Relaxed structures: Ga5AlN6

One point defect at a time was put into Ga5AlN6: N vacancy (site 2 of 6); Ga vacancy (site 4 of 5); Al interstitial. The perfect cell has 24 atoms. Its lattice was held, and the atoms relaxed.

A neutral N vacancy (site 2 of 6) in Ga5AlN6 (Cm), 24-atom cell, spin-polarized, relaxed in PBE:
23
Lattice="-0.0014 3.203 5.2101 0.0014 3.203 -5.2101 -8.3194 -1.6015 0.0023" pbc="T T T"
N -1.846 3.205 -4.579
Al -4.614 1.599 -2.592
Ga -7.385 3.202 -2.605
Ga -1.834 3.158 -2.579
N -6.428 1.602 -1.967
N -3.753 3.201 -1.98
N -0.919 4.804 -1.967
Ga -0.93 1.603 -0.054
Ga -3.712 0.002 0.008
Ga -6.46 1.605 0.01
Ga -3.713 3.203 0.007
Ga -6.459 4.802 0.01
Ga -0.923 4.806 -0.003
N -7.4 0 0.623
N -1.848 3.204 0.632
N -4.621 1.602 0.705
N -7.4 3.203 0.658
N -4.62 4.805 0.704
Al -4.613 1.604 2.617
Ga -7.43 3.199 2.637
Ga -1.83 3.247 2.63
N -6.425 1.598 3.244
N -3.748 3.206 3.231

A neutral Ga vacancy (site 4 of 5) in Ga5AlN6 (Cm), 24-atom cell, spin-polarized, relaxed in PBE:
23
Lattice="-0.0014 3.203 5.2101 0.0014 3.203 -5.2101 -8.3194 -1.6015 0.0023" pbc="T T T"
Al -4.632 1.585 -2.603
Ga -7.36 3.201 -2.594
N -6.432 1.591 -1.962
N -0.843 1.453 -1.911
N -3.967 3.207 -1.914
N -0.841 4.959 -1.915
Ga -3.725 -0.001 0.012
Ga -6.448 1.599 0.01
Ga -0.91 1.621 0.021
Ga -3.703 3.208 -0.003
Ga -6.456 4.801 0.008
Ga -0.912 4.785 0.018
N -1.849 0 0.445
N -1.86 3.204 0.63
N -7.375 0.001 0.656
N -4.609 1.604 0.7
N -7.377 3.195 0.653
N -4.617 4.806 0.708
Al -4.606 1.625 2.597
Ga -7.373 3.194 2.613
Ga -1.909 3.21 2.595
N -3.769 3.21 3.219
N -6.393 1.595 3.251

A neutral Al interstitial in Ga5AlN6 (Cm), 24-atom cell, relaxed in PBE:
25
Lattice="-0.0014 3.203 5.2101 0.0014 3.203 -5.2101 -8.3194 -1.6015 0.0023" pbc="T T T"
N -1.673 3.163 -4.361
Ga -7.397 3.128 -2.61
Al -4.729 1.533 -2.504
Ga -1.787 3.119 -2.464
N -3.865 3.216 -2.464
N -6.512 1.532 -1.957
N -0.863 4.74 -1.852
N -0.937 1.539 -1.814
Ga -3.284 4.719 -1.085
Ga -6.533 1.555 -0.048
Ga -6.488 4.728 0.009
Ga -0.883 1.54 0.129
Ga -0.914 4.734 0.115
N -4.663 1.6 0.453
Ga -3.646 -0.038 0.561
N -7.344 -0.055 0.656
N -7.391 3.133 0.682
Al -3.652 3.145 0.73
N -1.746 3.108 0.817
N -4.769 4.688 0.807
Al -4.932 1.529 2.312
Ga -7.439 3.152 2.63
N -3.825 3.055 2.706
Ga -1.755 3.154 2.734
N -6.518 1.545 3.245
